Relaxed structures: Pt2AgSn4

In Pt2AgSn4, every Pt atom was replaced by Ru or Au. Each began in the structure of Pt2AgSn4, and the atoms and the lattice relaxed within its symmetry.

Pt2AgSn4 (R-3m), relaxed in OFR2 (VASP):
{"group": "R-3m", "cell": {"a": 4.382, "c": 27.563}, "sites": [["Ag", "3a", 0, 0, 0], ["Pt", "6c", 0, 0, 0.0998], ["Sn", "6c", 0, 0, 0.2009], ["Sn", "6c", 0, 0, 0.3876]]}

Ru2AgSn4 (R-3m), relaxed in PBEsol (VASP):
{"group": "R-3m", "cell": {"a": 4.211, "c": 28.399}, "sites": [["Ag", "3a", 0, 0, 0], ["Ru", "6c", 0, 0, 0.0979], ["Sn", "6c", 0, 0, 0.1969], ["Sn", "6c", 0, 0, 0.3896]]}

Ru2AgSn4 (R-3m), relaxed in OFR2 (VASP):
{"group": "R-3m", "cell": {"a": 4.218, "c": 28.439}, "sites": [["Ag", "3a", 0, 0, 0], ["Ru", "6c", 0, 0, 0.0978], ["Sn", "6c", 0, 0, 0.1966], ["Sn", "6c", 0, 0, 0.3903]]}

Au2AgSn4 (R-3m), relaxed in OFR2 (VASP):
{"group": "R-3m", "cell": {"a": 4.511, "c": 27.947}, "sites": [["Ag", "3a", 0, 0, 0], ["Au", "6c", 0, 0, 0.099], ["Sn", "6c", 0, 0, 0.2023], ["Sn", "6c", 0, 0, 0.3805]]}

Au2AgSn4 (R-3m), held on the lattice of Pt2AgSn4, relaxed in r2SCAN (VASP):
{"group": "R-3m", "cell": {"a": 4.411, "c": 27.737}, "sites": [["Ag", "3a", 0, 0, 0], ["Au", "6c", 0, 0, 0.0985], ["Sn", "6c", 0, 0, 0.2016], ["Sn", "6c", 0, 0, 0.3805]]}

Au2AgSn4 (R-3m), held on the lattice of Pt2AgSn4, relaxed in PBEsol (VASP):
{"group": "R-3m", "cell": {"a": 4.384, "c": 27.513}, "sites": [["Ag", "3a", 0, 0, 0], ["Au", "6c", 0, 0, 0.0983], ["Sn", "6c", 0, 0, 0.2017], ["Sn", "6c", 0, 0, 0.3797]]}

Au2AgSn4 (R-3m), held on the lattice of Pt2AgSn4, relaxed in OFR2 (VASP):
{"group": "R-3m", "cell": {"a": 4.382, "c": 27.563}, "sites": [["Ag", "3a", 0, 0, 0], ["Au", "6c", 0, 0, 0.0983], ["Sn", "6c", 0, 0, 0.2015], ["Sn", "6c", 0, 0, 0.38]]}
